Relaxed structures: LaPd2In

In LaPd2In, one In atom in 8 was replaced by Sn or Pb. All runs used one cell of 32 atoms, in which the atoms and the lattice relaxed.

LaPd2In (P63/mmc), relaxed in PBEsol (VASP):
{"group": "P6_3/mmc", "cell": {"a": 4.625, "c": 9.214}, "sites": [["In", "2a", 0, 0, 0], ["La", "2c", "1/3", "2/3", 0.25], ["Pd", "4f", "1/3", "2/3", 0.5784]]}

Sn substituting for In in LaPd2In (P63/mmc), 1 in 8, relaxed in PBEsol (VASP):
{"group": "P-3m1", "cell": {"a": 9.251, "c": 9.218}, "sites": [["In", "1b", 0, 0, 0.5], ["In", "3e", 0, 0.5, 0], ["In", "3f", 0, 0.5, 0.5], ["La", "2d", "1/3", "2/3", 0.2504], ["La", "6i", 0.1663, 0.3327, 0.7501], ["Pd", "2d", "1/3", "2/3", 0.5787], ["Pd", "2d", "1/3", "2/3", 0.9236], ["Pd", "6i", 0.1662, 0.3325, 0.079], ["Pd", "6i", 0.1667, 0.3334, 0.4216], ["Sn", "1a", 0, 0, 0]]}

Pb substituting for In in LaPd2In (P63/mmc), 1 in 8, relaxed in PBEsol (VASP):
{"group": "P-3m1", "cell": {"a": 9.279, "c": 9.19}, "sites": [["In", "1b", 0, 0, 0.5], ["In", "3e", 0, 0.5, 0], ["In", "3f", 0, 0.5, 0.5], ["La", "2d", "1/3", "2/3", 0.2514], ["La", "6i", 0.1667, 0.3334, 0.7504], ["Pb", "1a", 0, 0, 0], ["Pd", "2d", "1/3", "2/3", 0.5799], ["Pd", "2d", "1/3", "2/3", 0.9226], ["Pd", "6i", 0.1666, 0.3332, 0.4222], ["Pd", "6i", 0.1696, 0.3391, 0.0816]]}
